Computed properties of FePdAs (P4/nmm)

FePdAs was modelled from FePdP (P4/nmm) by replacing P by As.

Method
Structure relaxed by r2SCAN in the program VASP. Also run on that structure: the hybrid HSE06 (our DFT code). Relaxed separately: PBEsol (VASP) and the machine-learned potential PET-OMat-S.

Computing times, on virtual CPUs of a shared AMD EPYC server
Method | k-points | One run
r2SCAN (VASP) | 11×11×7 | not given
PBEsol (VASP) | 11×11×7 | not given
r2SCAN+SOC (VASP) | 11×11×7 | not given
revTPSS (VASP) | 11×11×7 | not given
r2SCAN-L (VASP) | 11×11×7 | not given
HSE06 (our DFT code) | 9×9×6 | 70 s on 12 CPUs
HSE12s (our DFT code) | 9×9×6 | 1.8 min on 12 CPUs
PET-OMat-S | n/a | under 1 s on 1 CPU
PBEsol+DMFT (w2dynamics) | 12×12×6 | not given
One run is the wall time to compute the 6-atom cell from scratch, at fixed geometry with those k-points, plus any analysis of its bands, orbitals and charges, which differs between methods. DMFT's k-points and times are for primitive cells, which can have fewer atoms, and one run covers its bands and all the iterations of its loop.

r2SCAN tends to overstate a metal's moments. Optical values are for the mean permittivity over polarisations, from direct transitions, broadened by 0.1 eV or more, and lack excitons, local fields and phonons. They have a k-mesh of their own (18×18×12), which can leave them a few per cent off. Free electrons have Gaussian fillings of 0.2 eV here, and an assumed damping of 0.1 eV. In tests on known metals, the reflectance of orange or red light was typically 5 points off, but up to 30 in coloured ones such as copper and gold. In tests on known crystals, the index and extinction at 193 nm were typically 0.1 off, and at times 0.6. HSE06 tends to make a metal's bands too wide and its moments too large, so a GGA is often nearer to measurement. Bulk FePdAs was computed with parallel spins. At its relaxed geometry under PBEsol, the lower of two antiparallel starts ends within 15 meV per magnetic atom, so the true order is left open. That test may not hold for r2SCAN, which finds much larger moments.

Properties
Property | r2SCAN | HSE06 | PBEsol | PET-OMat-S
Formation energy (eV/atom) | −0.184 | n/a | −0.281 | −0.234
Spin moment per atom (μB) | 0.93 | 1.08 | 0.32 | n/a
Volume per atom (Å³) | 14.88 | n/a | 13.63 | 14.24
Reflectance at 589 nm (%) | 46.6 | n/a | 47.6 | n/a
Refractive index at 589 nm | 3.03 | n/a | 3.21 | n/a
Extinction coefficient at 193 nm | 2.06 | n/a | 1.97 | n/a

It has no band gap in r2SCAN, and the states at the Fermi level are mainly Fe d and Pd d. It has none in HSE06 or HSE12s either. Dynamical mean-field theory (PBEsol+DMFT in w2dynamics; U = 6.6 eV and J = 0.82 eV on Fe d; U = 5.1 eV and J = 0.7 eV on Pd d; a static U of 2 eV on As p) describes the paramagnet at 600 K. Such results depend on U and J, and some true Mott insulators stay metals. The paramagnet is a metal whose quasiparticles are damped, so its mass enhancement is rough. It has a mass enhancement of 4.7 and unscreened d moments of up to 1.9 μB.

Stability
At 0 K, PBEsol finds no imaginary vibration at the zone centre, though PET-OMat-S finds a vibration that is very soft or unstable.

Structure
{"space_group": "P4/nmm (No. 129, origin choice 1)", "abc_angstrom": [3.744, 3.744, 6.368], "angles": [90, 90, 90], "sites": [["As", "2c", 0, 0.5, 0.2756], ["Fe", "2a", 0, 0, 0], ["Pd", "2c", 0.5, 0, 0.3179]]}